Computed properties of NbPd9Au2 (I4/mmm)

This crystal was derived from CrPd9Au2 (P4/mmm) by rearranging the Cr and Au atoms into a pattern of space group I4/mmm, then replacing Cr by Nb.

Method
The geometry is from r2SCAN (VASP, 450 eV cutoff) under symmetry constraints. Single-point runs followed with TM (VASP). Values from PBEsol (VASP) and the machine-learned potential MACE-MPA-0 follow a separate relaxation.

Computing times, on virtual CPUs of a shared AMD EPYC server
Method | k-points | One run
r2SCAN (VASP) | 5×5×5 | 3.3 min on 16 CPUs
PBEsol (VASP) | 5×5×5 | 3 min on 8 CPUs
TM (VASP) | 5×5×5 | 4.9 min on 8 CPUs
TPSS (VASP) | 5×5×5 | 5.9 min on 8 CPUs
MACE-MPA-0 | n/a | under 1 s on 1 CPU
One run is the wall time to compute the 24-atom cell from scratch, at fixed geometry with those k-points, plus any analysis of its bands, orbitals and charges, which differs between methods.

TM is Tao and Mo's meta-GGA, which comes from an expansion of the density matrix. The density of states is a broadened average over interpolated bands, and can be 20% or more from the value at the Fermi level itself.

Properties
Formation energy (eV/atom): r2SCAN gives −0.226, PBEsol gives −0.220, MACE-MPA-0 gives −0.216
Volume per atom (Å³): r2SCAN gives 15.53, PBEsol gives 15.08, MACE-MPA-0 gives 15.98
Bulk modulus (GPa): MACE-MPA-0 gives 161
Density of states within 0.4 eV of E_F (states/eV per atom): r2SCAN gives 0.84, PBEsol gives 0.92, TM gives 0.91

It has no band gap in r2SCAN, and the states at the Fermi level are mainly Pd d.

Stability
At 0 K, MACE-MPA-0 finds no imaginary vibration at the zone centre.

Structure
{"space_group": "I4/mmm (No. 139)", "abc_angstrom": [5.647, 5.647, 23.381], "angles": [90, 90, 90], "sites": [["Nb", "4e", 0, 0, 0.0846], ["Au", "4e", 0, 0, 0.4171], ["Pd", "8g", 0, 0.5, 0.0818], ["Pd", "16m", 0.2455, 0.2455, 0.1641], ["Pd", "4d", 0, 0.5, 0.25], ["Pd", "8h", 0.242, 0.242, 0], ["Au", "4e", 0, 0, 0.2501]]}